Relaxed structures: CdAl2SnO6

One point defect at a time was put into CdAl2SnO6: O vacancy (next to 1 Al); O vacancy (next to 3 Al). The perfect cell has 30 atoms. Its lattice was held, and the atoms relaxed.

CdAl2SnO6 (P-3m1), relaxed in LDA (CP2K):
{"group": "P-3m1", "cell": {"a": 3.181, "c": 12.624}, "sites": [["Al", "2d", "1/3", "2/3", 0.263], ["Cd", "1b", 0, 0, 0.5], ["O", "2c", 0, 0, 0.2282], ["O", "2d", "1/3", "2/3", 0.0765], ["O", "2d", "1/3", "2/3", 0.3972], ["Sn", "1a", 0, 0, 0]]}

A neutral O vacancy (next to 1 Al) in CdAl2SnO6 (P-3m1), 30-atom cell, relaxed in r2SCAN+D3(BJ) (VASP):
29
Lattice="4.7326 2.7324 0 -4.7326 2.7324 0 0 0 13.3633" pbc="T T T"
Sn 1.546 2.677 0.275
Sn 4.671 2.73 0.275
O 1.48 4.496 1.256
O 0.219 1.697 1.509
O 3.158 2.071 1.509
Al -3.086 1.859 2.995
O -1.579 2.729 3.333
Al 0.067 1.84 3.494
Al 3.206 1.867 3.494
O -4.58 2.691 3.468
O 1.619 2.882 3.468
O -0.002 1.823 5.311
O -1.576 4.548 5.311
Cd -1.577 2.731 6.578
Cd 1.564 2.706 6.614
Cd 4.705 2.73 6.614
O -1.63 0.944 7.917
O -3.151 3.578 7.917
O -0.015 3.632 7.933
Al 1.516 0.903 9.639
Al 3.119 3.591 9.639
Al 0.011 3.648 9.658
O 1.553 2.701 10.013
O 4.695 2.723 10.013
O -1.605 2.714 10.155
O 1.175 1.084 12.402
O 3.106 3.205 12.402
O 0.329 3.831 12.405
Sn -1.611 2.711 12.672

A neutral O vacancy (next to 1 Al) in CdAl2SnO6 (P-3m1), 30-atom cell, relaxed in rev-vdW-DF2 (VASP):
29
Lattice="4.7843 2.7622 0 -4.7843 2.7622 0 0 0 13.3746" pbc="T T T"
Sn 1.563 2.706 0.234
Sn 4.721 2.759 0.234
O 1.499 4.546 1.225
O 0.209 1.721 1.472
O 3.191 2.08 1.472
Al -3.125 1.876 2.986
O -1.601 2.756 3.322
O -4.637 2.721 3.448
O 1.635 2.908 3.448
Al 0.063 1.859 3.498
Al 3.238 1.884 3.498
O 0.001 1.842 5.326
O -1.592 4.601 5.326
Cd 1.579 2.733 6.65
Cd -1.586 2.765 6.609
Cd 4.753 2.76 6.65
O -1.647 0.956 7.938
O -3.183 3.617 7.938
O -0.017 3.671 7.966
Al 1.535 0.913 9.682
Al 3.155 3.632 9.682
Al 0.016 3.69 9.714
O 1.575 2.729 10.041
O 4.748 2.758 10.041
O -1.622 2.744 10.195
O 1.205 1.086 12.368
O 3.14 3.26 12.368
O 0.325 3.869 12.361
Sn -1.624 2.743 12.737

A neutral O vacancy (next to 1 Al) in CdAl2SnO6 (P-3m1), 30-atom cell, relaxed in LDA (CP2K):
29
Lattice="4.7716 2.7549 0 -4.7716 2.7549 0 0 0 12.624" pbc="T T T"
Sn 1.566 2.702 0.081
Sn 4.715 2.757 0.081
O 1.404 4.482 1.049
O 0.277 1.677 1.273
O 3.183 2.153 1.273
Al -3.129 1.864 2.804
O -1.601 2.747 3.034
O -4.63 2.71 3.206
O 1.624 2.897 3.206
Al 0.065 1.848 3.283
Al 3.225 1.884 3.283
O -0.006 1.831 5.056
O -1.596 4.586 5.056
Cd -1.583 2.757 6.301
Cd 1.558 2.721 6.374
Cd 4.728 2.741 6.374
O -1.653 0.968 7.555
O -3.167 3.591 7.555
O -0.036 3.65 7.62
Al 1.523 0.919 9.29
Al 3.15 3.611 9.29
Al 0.049 3.699 9.368
O 1.589 2.712 9.531
O 4.736 2.772 9.531
O -1.623 2.734 9.778
O 1.272 1.049 11.523
O 3.137 3.329 11.523
O 0.298 3.843 11.458
Sn -1.604 2.745 12.094

A neutral O vacancy (next to 3 Al) in CdAl2SnO6 (P-3m1), 30-atom cell, relaxed in r2SCAN+D3(BJ) (VASP):
{"group": "P31m", "cell": {"a": 5.465, "c": 13.363}, "sites": [["Al", "3c", 0, 0.3357, 0.7231], ["Al", "3c", 0, 0.6697, 0.2643], ["Cd", "1a", 0, 0, 0.4921], ["Cd", "2b", "1/3", "2/3", 0.4946], ["O", "1a", 0, 0, 0.7662], ["O", "2b", "1/3", "2/3", 0.2272], ["O", "2b", "1/3", "2/3", 0.7591], ["O", "3c", 0, 0.3296, 0.5962], ["O", "3c", 0, 0.3534, 0.9389], ["O", "3c", 0, 0.6655, 0.3916], ["O", "3c", 0, 0.6923, 0.0878], ["Sn", "1a", 0, 0, 0.9879], ["Sn", "2b", "1/3", "2/3", 0.0253]]}

A neutral O vacancy (next to 3 Al) in CdAl2SnO6 (P-3m1), 30-atom cell, relaxed in rev-vdW-DF2 (VASP):
{"group": "P31m", "cell": {"a": 5.524, "c": 13.375}, "sites": [["Al", "3c", 0, 0.3361, 0.7206], ["Al", "3c", 0, 0.6678, 0.2598], ["Cd", "1a", 0, 0, 0.4905], ["Cd", "2b", "1/3", "2/3", 0.4908], ["O", "1a", 0, 0, 0.7629], ["O", "2b", "1/3", "2/3", 0.2263], ["O", "2b", "1/3", "2/3", 0.7569], ["O", "3c", 0, 0.3315, 0.5924], ["O", "3c", 0, 0.3562, 0.9444], ["O", "3c", 0, 0.669, 0.3884], ["O", "3c", 0, 0.6989, 0.0968], ["Sn", "1a", 0, 0, 0.9903], ["Sn", "2b", "1/3", "2/3", 0.0328]]}

A neutral O vacancy (next to 3 Al) in CdAl2SnO6 (P-3m1), 30-atom cell, relaxed in LDA (CP2K):
{"group": "P31m", "cell": {"a": 5.51, "c": 12.624}, "sites": [["Al", "3c", 0, 0.3417, 0.7342], ["Al", "3c", 0, 0.6712, 0.2556], ["Cd", "1a", 0, 0, 0.4926], ["Cd", "2b", "1/3", "2/3", 0.4967], ["O", "1a", 0, 0, 0.7815], ["O", "2b", "1/3", "2/3", 0.219], ["O", "2b", "1/3", "2/3", 0.7664], ["O", "3c", 0, 0.3267, 0.5999], ["O", "3c", 0, 0.3592, 0.9334], ["O", "3c", 0, 0.6651, 0.3902], ["O", "3c", 0, 0.7006, 0.0871], ["Sn", "1a", 0, 0, 0.9732], ["Sn", "2b", "1/3", "2/3", 0.0261]]}
